Crystal record: NbMo5PtAg (Pmm2)

This crystal was modelled from NbMo5PtAl (Pmm2; itself made from Mo3Al by substitution) by replacing Al by Ag.

Method
Our DFT code relaxed the cell in r2SCAN, with our DFT code's soft PAW datasets, plane waves to 500 eV, Gaussian smearing of 0.1 eV. That geometry also served for the hybrid HSE06 (our DFT code) and the hybrid HSE12s+SOC (our DFT code). A copy was also relaxed with PBEsol (our DFT code).

Computing times, on virtual CPUs of a shared AMD EPYC server
Method | k-points | One run
r2SCAN (our DFT code) | 8×8×8 | 2.8 min on 1 CPU
r2SCAN (VASP) | 8×8×8 | not given
PBEsol (our DFT code) | 8×8×8 | 1.7 min on 1 CPU
r2SCAN+SOC (our DFT code) | 8×8×8 | 2.9 min on 4 CPUs
HSE06 (our DFT code) | 7×7×7 | 90 s on 8 CPUs
HSE12s+SOC (our DFT code) | 7×7×7 | 8 min on 16 CPUs
One run is the wall time to compute the 8-atom cell from scratch, at fixed geometry with those k-points, plus any analysis of its bands, orbitals and charges, which differs between methods.

HSE06 tends to make a metal's bands too wide and its moments too large, so a GGA is often nearer to measurement. HSE12s+SOC tends to make a metal's bands too wide and its moments too large, so a GGA is often nearer to measurement. HSE12s is a refit of the screened hybrid HSE06, with more exact exchange of half the range. The density of states is a broadened average over interpolated bands, and can be 20% or more from the value at the Fermi level itself.

Structure
The crystal is orthorhombic (Pmm2). Its primitive cell in extended XYZ format, in Å:
8
Lattice="5.0348 0 0 0 5.0215 0 0 0 5.0393" pbc="T T T"
Ag 2.517 2.511 2.503
Nb 0 2.511 1.243
Mo 2.517 1.236 5.007
Mo 2.517 3.785 5.007
Mo 1.235 0 2.56
Mo 3.8 0 2.56
Mo 0 2.511 3.785
Pt 0 0 0.014

Properties
Property | Method and value
Formation energy (eV/atom) | r2SCAN gives 0.104, PBEsol gives 0.068
Volume per atom (Å³) | r2SCAN gives 15.93, PBEsol gives 15.61
Bulk modulus (GPa) | PBEsol gives 252
Density of states at E_F (states/eV per atom) | r2SCAN gives 1.03, HSE06 gives 0.75, PBEsol gives 1.04, HSE12s+SOC gives 0.75
Shear modulus (GPa) | PBEsol gives 72
Debye temperature from elasticity (K) | PBEsol gives 335
Highest phonon at Γ (cm⁻¹) | PBEsol gives 293

It has no band gap in r2SCAN, and the states at the Fermi level are mainly Mo d. It has none in HSE06 or HSE12s+SOC either.

Stability
At 0 K, PBEsol finds an imaginary vibration in a supercell of 64 atoms, which may only come from too few k-points. In r2SCAN it is unstable against its elements.